Relaxed structures: Ti2NbGe2

One point defect at a time was put into Ti2NbGe2: Ti vacancy; Nb vacancy. The perfect cell has 40 atoms. Its lattice was held, and the atoms relaxed.

A neutral Ti vacancy in Ti2NbGe2 (P4/mbm), 40-atom cell, relaxed in r2SCAN:
{"group": "Imm2", "cell": {"a": 9.642, "b": 13.905, "c": 9.642}, "sites": [["Ge", "4d", 0, 0.1118, 0.8573], ["Ge", "4d", 0, 0.1264, 0.1252], ["Ge", "4d", 0, 0.373, 0.8694], ["Ge", "4d", 0, 0.3734, 0.1316], ["Ge", "8e", 0.1297, 0.3742, 0.5013], ["Ge", "8e", 0.13, 0.121, 0.5038], ["Nb", "8e", 0.2485, 0.3743, 0.2515], ["Nb", "8e", 0.2491, 0.1253, 0.2511], ["Ti", "2a", 0, 0, 0.3219], ["Ti", "2b", 0, 0.5, 0.3292], ["Ti", "2b", 0, 0.5, 0.6739], ["Ti", "4c", 0.1671, 0.5, 0.0014], ["Ti", "4c", 0.175, 0, 0.002], ["Ti", "4d", 0, 0.2472, 0.3317], ["Ti", "4d", 0, 0.2473, 0.6723], ["Ti", "8e", 0.1723, 0.2498, 0.998]]}

A neutral Ti vacancy in Ti2NbGe2 (P4/mbm), 40-atom cell, relaxed in PBEsol:
{"group": "Imm2", "cell": {"a": 9.596, "b": 13.716, "c": 9.596}, "sites": [["Ge", "4d", 0, 0.1096, 0.855], ["Ge", "4d", 0, 0.1269, 0.1249], ["Ge", "4d", 0, 0.3728, 0.8689], ["Ge", "4d", 0, 0.3729, 0.132], ["Ge", "8e", 0.1299, 0.374, 0.5016], ["Ge", "8e", 0.1301, 0.1199, 0.5046], ["Nb", "8e", 0.2479, 0.3741, 0.2517], ["Nb", "8e", 0.2489, 0.1253, 0.2512], ["Ti", "2a", 0, 0, 0.3209], ["Ti", "2b", 0, 0.5, 0.3293], ["Ti", "2b", 0, 0.5, 0.6736], ["Ti", "4c", 0.1658, 0.5, 0.0012], ["Ti", "4c", 0.1751, 0, 0.0035], ["Ti", "4d", 0, 0.247, 0.3324], ["Ti", "4d", 0, 0.247, 0.6723], ["Ti", "8e", 0.1725, 0.2499, 0.9972]]}

A neutral Ti vacancy in Ti2NbGe2 (P4/mbm), 40-atom cell, relaxed in r2SCAN+SOC:
{"group": "Imm2", "cell": {"a": 9.639, "b": 13.909, "c": 9.639}, "sites": [["Ge", "4d", 0, 0.1266, 0.1316], ["Ge", "4d", 0, 0.1269, 0.8694], ["Ge", "4d", 0, 0.3737, 0.1252], ["Ge", "4d", 0, 0.388, 0.8573], ["Ge", "8e", 0.1297, 0.1258, 0.5013], ["Ge", "8e", 0.13, 0.3788, 0.5038], ["Nb", "8e", 0.2485, 0.1257, 0.2515], ["Nb", "8e", 0.249, 0.3747, 0.2511], ["Ti", "2a", 0, 0, 0.3292], ["Ti", "2a", 0, 0, 0.6739], ["Ti", "2b", 0, 0.5, 0.3219], ["Ti", "4c", 0.1673, 0, 0.0015], ["Ti", "4c", 0.1751, 0.5, 0.0018], ["Ti", "4d", 0, 0.2526, 0.6724], ["Ti", "4d", 0, 0.2528, 0.3315], ["Ti", "8e", 0.1722, 0.2502, 0.998]]}

A neutral Nb vacancy in Ti2NbGe2 (P4/mbm), 40-atom cell, relaxed in r2SCAN:
{"group": "I4/m", "cell": {"a": 9.642, "c": 13.905}, "sites": [["Ge", "8h", 0.1178, 0.7578, 0], ["Ge", "8h", 0.1211, 0.751, 0.5], ["Ge", "16i", 0.1192, 0.7515, 0.2499], ["Nb", "2b", 0, 0, 0.5], ["Nb", "4c", 0, 0.5, 0], ["Nb", "4d", 0, 0.5, 0.25], ["Nb", "4e", 0, 0, 0.2595], ["Ti", "16i", 0.0787, 0.2512, 0.3765], ["Ti", "16i", 0.0792, 0.2554, 0.1251]]}

A neutral Nb vacancy in Ti2NbGe2 (P4/mbm), 40-atom cell, relaxed in PBEsol:
{"group": "I4/m", "cell": {"a": 9.596, "c": 13.716}, "sites": [["Ge", "8h", 0.1169, 0.7587, 0], ["Ge", "8h", 0.1206, 0.751, 0.5], ["Ge", "16i", 0.1188, 0.7513, 0.2498], ["Nb", "2b", 0, 0, 0.5], ["Nb", "4c", 0, 0.5, 0], ["Nb", "4d", 0, 0.5, 0.25], ["Nb", "4e", 0, 0, 0.2575], ["Ti", "16i", 0.0788, 0.2513, 0.3763], ["Ti", "16i", 0.0796, 0.2556, 0.1254]]}

A neutral Nb vacancy in Ti2NbGe2 (P4/mbm), 40-atom cell, relaxed in r2SCAN+SOC:
{"group": "I4/m", "cell": {"a": 9.639, "c": 13.909}, "sites": [["Ge", "8h", 0.1177, 0.7578, 0], ["Ge", "8h", 0.1211, 0.751, 0.5], ["Ge", "16i", 0.1191, 0.7516, 0.2499], ["Nb", "2b", 0, 0, 0.5], ["Nb", "4c", 0, 0.5, 0], ["Nb", "4d", 0, 0.5, 0.25], ["Nb", "4e", 0, 0, 0.2598], ["Ti", "16i", 0.0787, 0.2513, 0.3765], ["Ti", "16i", 0.0792, 0.2553, 0.1251]]}
